Relaxed structures: Hf5CN4

Films of Hf5CN4 with (110) faces were cut to different thicknesses. Each has the bulk's composition, and bare surfaces. Indices refer to the conventional cell of the ordered crystal (I4/m). On the cubic axes of the simpler crystal in which C and N aren't told apart, (110) is of the type {210}. The in-plane lattice was held at the bulk's, and all atoms relaxed.

The (110) surface of Hf5CN4 (I4/m), 5.1 Å film, relaxed in PBE (Quantum ESPRESSO):
10
Lattice="5.5944 -0.0001 0 -1.8552 4.1613 0 0 0 17.0886" pbc="T T F"
N 0.119 2.547 6.523
Hf 0.969 0.432 6.632
Hf 1.843 3.316 7.522
N 2.689 1.199 7.605
C 0 0 8.544
Hf -0.928 2.081 8.544
N 1.05 2.962 9.484
Hf 1.897 0.846 9.566
Hf 2.77 3.729 10.456
N 3.62 1.614 10.566

The (110) surface of Hf5CN4 (I4/m), 10.2 Å film, relaxed in PBE (Quantum ESPRESSO):
20
Lattice="5.5944 -0.0001 0 -1.8552 4.1613 0 0 0 22.1901" pbc="T T F"
N 0.124 2.549 6.52
Hf 1.029 0.459 6.634
N 2.729 1.216 7.545
Hf 1.804 3.298 7.616
C 0.008 0.004 8.491
Hf 4.603 2.052 8.457
Hf 1.825 0.814 9.603
N 0.934 2.911 9.565
Hf 2.831 3.756 10.542
N 3.73 1.663 10.552
N 0.937 0.418 11.639
Hf -0.02 2.485 11.648
Hf 2.842 1.267 12.587
N 1.877 3.331 12.625
Hf 0.064 0.028 13.733
C 4.658 2.077 13.699
N 1.938 0.864 14.645
Hf 1.008 2.944 14.574
Hf 3.638 1.622 15.556
N 2.688 3.692 15.67

The (110) surface of Hf5CN4 (I4/m), 15.3 Å film, relaxed in PBE (Quantum ESPRESSO):
30
Lattice="5.5944 -0.0001 0 -1.8552 4.1613 0 0 0 27.2917" pbc="T T F"
N 0.117 2.546 6.526
Hf 1.033 0.461 6.637
N 2.731 1.217 7.543
Hf 1.804 3.298 7.624
C 0.012 0.006 8.484
Hf 4.596 2.049 8.454
Hf 1.824 0.813 9.604
N 0.941 2.914 9.555
Hf 2.841 3.761 10.542
N 3.73 1.663 10.581
N 0.932 0.415 11.629
Hf 0.007 2.497 11.62
Hf 2.818 1.256 12.611
N 1.868 3.327 12.627
Hf 0 0 13.646
C -0.928 2.081 13.646
N 1.871 0.834 14.664
Hf 0.921 2.905 14.681
Hf 3.732 1.664 15.672
N 2.807 3.746 15.662
Hf 0.898 0.4 16.75
N 0.01 2.498 16.711
N 2.798 1.247 17.737
Hf 1.915 3.348 17.688
Hf -0.856 2.112 18.838
C 3.727 4.156 18.808
Hf 1.935 0.863 19.668
N 1.008 2.944 19.749
Hf 2.706 3.701 20.655
N 3.622 1.615 20.766

The (110) surface of Hf5CN4 (I4/m), 20.4 Å film, relaxed in PBE (Quantum ESPRESSO):
40
Lattice="5.5944 -0.0001 0 -1.8552 4.1613 0 0 0 32.3932" pbc="T T F"
N 0.114 2.545 6.533
Hf 1.031 0.46 6.64
N 2.73 1.217 7.545
Hf 1.805 3.299 7.629
C 0.012 0.005 8.489
Hf 4.591 2.047 8.459
Hf 1.82 0.812 9.604
N 0.942 2.914 9.56
Hf 2.842 3.761 10.54
N 3.731 1.663 10.585
N 0.931 0.415 11.634
Hf 0.011 2.499 11.627
Hf 2.82 1.257 12.621
N 1.869 3.328 12.625
C -0.923 2.083 13.639
Hf 3.731 4.158 13.646
N 1.873 0.835 14.657
Hf 0.914 2.902 14.683
Hf 3.739 1.667 15.668
N 2.804 3.744 15.684
Hf 0.928 0.414 16.725
N 0.008 2.498 16.709
N 2.794 1.246 17.737
Hf 1.897 3.34 17.711
Hf -0.919 2.084 18.747
C 3.734 4.159 18.754
Hf 1.847 0.823 19.772
N 0.942 2.914 19.768
N 3.736 1.666 20.759
Hf 2.8 3.743 20.767
N 0.936 0.417 21.809
Hf -0.03 2.481 21.853
Hf 2.846 1.269 22.79
N 1.869 3.327 22.833
Hf 0.076 0.034 23.934
C 4.655 2.075 23.904
N 1.937 0.864 24.849
Hf 1.006 2.943 24.764
Hf 3.636 1.621 25.753
N 2.697 3.697 25.86
